Computed properties of GaAl5Sb5As (Cm)

This crystal was derived from GaAl5P5As (Cm; itself made from AlP by substitution) by replacing P by Sb.

Method
Our DFT code relaxed the cell in r2SCAN, with our DFT code's soft PAW datasets, plane waves to 500 eV, Gaussian smearing of 0.1 eV. A copy was also relaxed with the hybrid HSE06 (our DFT code) and PBEsol (Quantum ESPRESSO).

Computing times, on virtual CPUs of a shared Intel Xeon server
Method | k-points | One run
r2SCAN (our DFT code) | 6×3×6 | 2.8 min on 2 CPUs
r2SCAN (VASP) | 6×3×6 | not given
PBEsol (Quantum ESPRESSO) | 6×3×6 | not given
OFR2 (VASP) | 6×3×6 | not given
r2SCAN+SOC (our DFT code) | 6×3×6 | 2.4 min on 6 CPUs
DD-r2SCANH (VASP) | 3×2×3 | not given
HSE06 (our DFT code) | 6×3×6 | 2.3 min on 6 CPUs
One run is the wall time to compute the 12-atom cell from scratch, at fixed geometry with those k-points, plus any analysis of its bands, orbitals and charges, which differs between methods. One run of DD-r2SCANH (VASP) leaves out the run for its permittivity.

Spin-orbit coupling is left out of the properties listed below, though the crystal holds Sb.

Structure
The crystal is monoclinic (Cm). Its primitive cell in extended XYZ format, in Å:
12
Lattice="-4.3078 0 0 0 -1.9843 8.3923 2.1539 9.3678 -0.0045" pbc="T T T"
Al 0 -1.933 8.379
Al 0 4.759 5.566
Al -2.154 2.502 2.927
Al -2.154 8.33 4.206
Al 0 5.929 1.379
Sb 0 5.91 7.988
Sb 0 0.064 6.616
Sb 0 0.991 2.492
Sb 0 6.817 3.87
Sb -2.154 4.427 1.039
Ga -2.154 1.571 6.91
As -2.154 3.445 5.251

Stability
At 0 K, the machine-learned potential PET-OMAD-S finds no imaginary vibration in a supercell of 24 atoms.

Properties
Property | Method and value
Band gap (eV) | r2SCAN gives 1.22, HSE06 gives 1.50, PBEsol gives 0.83
Formation energy (eV/atom) | r2SCAN gives −0.298, HSE06 gives −0.313, PBEsol gives −0.153
Volume per atom (Å³) | r2SCAN gives 28.22, HSE06 gives 28.16, PBEsol gives 27.92
Harmonic-mean electron mass (m_e) | r2SCAN gives 0.232, HSE06 gives 0.204
Harmonic-mean hole mass (m_e) | r2SCAN gives 0.19, HSE06 gives 0.19

In r2SCAN the gap is direct; the valence edge is mainly Sb p. Local-orbital optB88-vdW in the program CP2K disagrees on the harmonic-mean electron mass, giving 0.078 m_e.